NbV5Pt2 (P-4m2)

NbV5Pt2 was built from Nb3Pt (Pm-3n) by replacing 83.3% of the Nb by V in an ordered pattern.

How was it computed?
We optimised the atoms and lattice with plane-wave PBEsol in VASP, keeping the symmetry. We then ran SCAN (VASP) on the result. For comparison we relaxed it with the machine-learned potential SevenNet-0.

Computing times, on virtual CPUs of a shared server
Method | k-points | One run
PBEsol (VASP) | 7×7×7 | 2.8 min on 1 CPU
SCAN (VASP) | 7×7×7 | 3.9 min on 2 CPUs
SevenNet-0 | n/a | under 1 s on 1 CPU
One run is the wall time to compute the 8-atom cell from scratch, at fixed geometry with those k-points, plus any analysis of its bands, orbitals and charges, which differs between methods.

The density of states is a broadened average over interpolated bands, and can be 20% or more from the value at the Fermi level itself. The orbitals' densities at the program's own Fermi level add up to more than the PBEsol density of states. Two such values in three are over 10% too low, and some by half.

Where are the atoms?
data_NbV5Pt2
_symmetry_space_group_name_H-M 'P-4m2'
_symmetry_Int_Tables_number 115
_cell_length_a 4.817
_cell_length_b 4.817
_cell_length_c 4.846
_cell_angle_alpha 90
_cell_angle_beta 90
_cell_angle_gamma 90
loop_
_atom_site_label
_atom_site_fract_x
_atom_site_fract_y
_atom_site_fract_z
V1 0.248 0 0.2463
V2 0.5 0.5 0
Nb1 0.5 0.5 0.5
Pt1 0 0.5 0.2435

What does the calculation predict?
Formation energy (eV/atom): PBEsol gives −0.418, SevenNet-0 gives −0.400
Volume per atom (Å³): PBEsol gives 14.05, SevenNet-0 gives 14.69
Bulk modulus (GPa): SevenNet-0 gives 250
Density of states within 0.4 eV of E_F (states/eV per atom): PBEsol gives 1.17, SCAN gives 1.04

It has no band gap in PBEsol, and the states at the Fermi level are mainly V d.

What is known of its stability?
At 0 K, SevenNet-0 finds no imaginary vibration in a supercell of 64 atoms. Its PBEsol energy of mixing from Nb3Pt and V3Pt in the Pm-3n structure is +31 meV/atom.